Crystal record: NaLi4ReO6 (C2)

NaLi4ReO6 was modelled from Na5ReO6 (C2/m) by replacing 80% of the Na by Li in an ordered pattern.

PBEsol: plane-wave DFT (VASP), gave the structure
PBE0: hybrid DFT (VASP), at the PBEsol geometry
SevenNet-0: machine-learned potential, relaxed for itself

Computing times, on virtual CPUs of a shared server
Method | k-points | One run
PBEsol (VASP) | 6×6×5 | 3.9 min on 1 CPU
r2SCAN (VASP) | 6×6×5 | 5.5 min on 1 CPU
PBE0 (VASP) | 3×3×3 | 10 min on 2 CPUs
SevenNet-0 | n/a | under 1 s on 1 CPU
One run is the wall time to compute the 12-atom cell from scratch, at fixed geometry with those k-points, plus any analysis of its bands, orbitals and charges, which differs between methods.

The PBE0 k-mesh misses a band edge, which was reached by a step of 0.25 eV along the PBEsol bands. Spin-orbit coupling is left out of the properties listed below, though the crystal holds Re.

Property | PBEsol | PBE0 | SevenNet-0
Band gap (eV) | 2.24 | 4.20 | n/a
Formation energy (eV/atom) | −1.954 | n/a | −1.923
Volume per atom (Å³) | 9.33 | n/a | 9.83
Harmonic-mean electron mass (m_e) | 1.803 | n/a | n/a

In PBEsol the gap is indirect; the valence edge is mainly O p; the conduction edge is mainly Re d and O p.

At 0 K, SevenNet-0 finds a vibration that is very soft or unstable. Its PBEsol energy of mixing from Na5ReO6 and Li5ReO6 in the C2/m structure is +22 meV/atom.

The crystal is monoclinic (C2). Its primitive cell in POSCAR format:
NaLi4ReO6
1.0
2.5454 -4.4945 -0.0004
2.5454 4.4945 -0.0004
-1.7723 0 4.8961
O Li Na Re
6 4 1 1
Direct
0.7624 0.7784 0.2203
0.2216 0.2376 0.7797
0.911 0.6136 0.7854
0.3864 0.089 0.2146
0.077 0.3733 0.2329
0.6267 0.923 0.7671
0.6626 0.3374 0
0.8376 0.1624 0.5
0.3332 0.6668 0
0.5023 0.4977 0.5
0.1809 0.8191 0.5
0.9983 0.0017 0

Na has 6 O at 2.22 to 2.28 Å; Li has 6 O at 2.02 to 2.35 Å; Re has 6 O at 1.89 to 1.90 Å.